ZrTiV4Mo6 (C2/m)

This crystal was built from TiV2Mo3 (Cmmm) by replacing 50% of the Ti by Zr in an ordered pattern.

Structure relaxed by r2SCAN in our DFT code. Relaxed separately: the hybrid HSE06 (our DFT code) and PBEsol (our DFT code).

Computing times, on virtual CPUs of a shared AMD EPYC server
Method | k-points | One run
r2SCAN (our DFT code) | 6×6×5 | 91 s on 1 CPU
PBEsol (our DFT code) | 6×6×5 | 62 s on 1 CPU
LAK (VASP) | 6×6×5 | not given
mBEEF (VASP) | 6×6×5 | not given
HISS (our DFT code) | 6×6×5 | 62 s on 8 CPUs
HSE06 (our DFT code) | 6×6×5 | 55 s on 8 CPUs
One run is the wall time to compute the 12-atom cell from scratch, at fixed geometry with those k-points, plus any analysis of its bands, orbitals and charges, which differs between methods.

HSE06 tends to make a metal's bands too wide and its moments too large, so a GGA is often nearer to measurement. The density of states is a broadened average over interpolated bands, and can be 20% or more from the value at the Fermi level itself.

data_ZrTiV4Mo6
_symmetry_space_group_name_H-M 'C2/m'
_symmetry_Int_Tables_number 12
_cell_length_a 9.022
_cell_length_b 6.218
_cell_length_c 6.888
_cell_angle_alpha 90
_cell_angle_beta 109.19
_cell_angle_gamma 90
loop_
_atom_site_label
_atom_site_fract_x
_atom_site_fract_y
_atom_site_fract_z
Zr1 0 0 0
Ti1 0 0.5 0
V1 0.167 0 0.6623
V2 0.3357 0 0.3374
Mo1 0.25 0.25 0
Mo2 0.0874 0.2533 0.3497

At 0 K, r2SCAN finds no imaginary vibration at the zone centre, though HSE06 finds it unstable against strain. Its r2SCAN energy of mixing from TiV2Mo3 and ZrV2Mo3 in the Cmmm structure is +7 meV/atom.

Property | Method and value
Formation energy (eV/atom) | r2SCAN gives −0.025, HSE06 gives −0.011, PBEsol gives −0.039
Volume per atom (Å³) | r2SCAN gives 15.21, HSE06 gives 15.04, PBEsol gives 14.84
Bulk modulus (GPa) | PBEsol gives 212
Density of states within 0.4 eV of E_F (states/eV per atom) | r2SCAN gives 1.04, HSE06 gives 0.81, PBEsol gives 1.05
Shear modulus (GPa) | PBEsol gives 46

It has no band gap in r2SCAN, and the states at the Fermi level are mainly Mo d and V d. It has none in HISS or HSE06 either. The machine-learned potential SevenNet-0 disagrees on the shear modulus, giving 24 GPa.